Computed properties of In2SiO5 (Pnma)

This crystal was derived from Ga2SiO5 (Pnma; itself made from Al2SiO5 by substitution) by replacing Ga by In.

Structure relaxed by PBE in the program Quantum ESPRESSO. Also run on that structure: the hybrid HSE06@PBE (GPAW) and rSCAN (VASP). Relaxed separately: the machine-learned potential SevenNet-0.

Computing times, on virtual CPUs of a shared server
Method | k-points | One run
PBE (Quantum ESPRESSO) | 3×3×3 | 4.6 min on 8 CPUs
rSCAN (VASP) | 3×3×3 | not given
HSE06@PBE (GPAW) | 2×2×2 | not given
SevenNet-0 | n/a | 1 s on 1 CPU
One run is the wall time to compute the 32-atom cell from scratch, at fixed geometry with those k-points, plus any analysis of its bands, orbitals and charges, which differs between methods.

In PBE, the valence edge lies off the points of symmetry and was only roughly located, which at times puts the hole mass 10% or more off.

data_In2SiO5
_symmetry_space_group_name_H-M 'Pnma'
_symmetry_Int_Tables_number 62
_cell_length_a 8.563
_cell_length_b 6.533
_cell_length_c 7.896
_cell_angle_alpha 90
_cell_angle_beta 90
_cell_angle_gamma 90
loop_
_atom_site_label
_atom_site_fract_x
_atom_site_fract_y
_atom_site_fract_z
O1 0.2302 0.5417 0.1241
O2 0.0012 0.75 0.4117
O3 0.1394 0.25 0.8812
O4 0.4558 0.25 0.3347
Si1 0.1697 0.25 0.6709
In1 0 0 0
In2 0.3411 0.25 0.1019

Si has 4 O at 1.60 to 1.68 Å.

Property | Method and value
Band gap (eV) | PBE gives 2.10, HSE06@PBE gives 3.78, rSCAN gives 2.64
Formation energy (eV/atom) | PBE gives −1.991, SevenNet-0 gives −2.031
Volume per atom (Å³) | PBE gives 13.80, SevenNet-0 gives 13.91
Bulk modulus (GPa) | SevenNet-0 gives 120
Harmonic-mean electron mass (m_e) | PBE gives 0.303, rSCAN gives 0.317
Harmonic-mean hole mass (m_e) | PBE gives 3.81, rSCAN gives 3.71

In PBE the gap is indirect; the valence edge is mainly O p; the conduction edge is mainly In s and O s.

At 0 K, SevenNet-0 finds no imaginary vibration in a supercell of 64 atoms.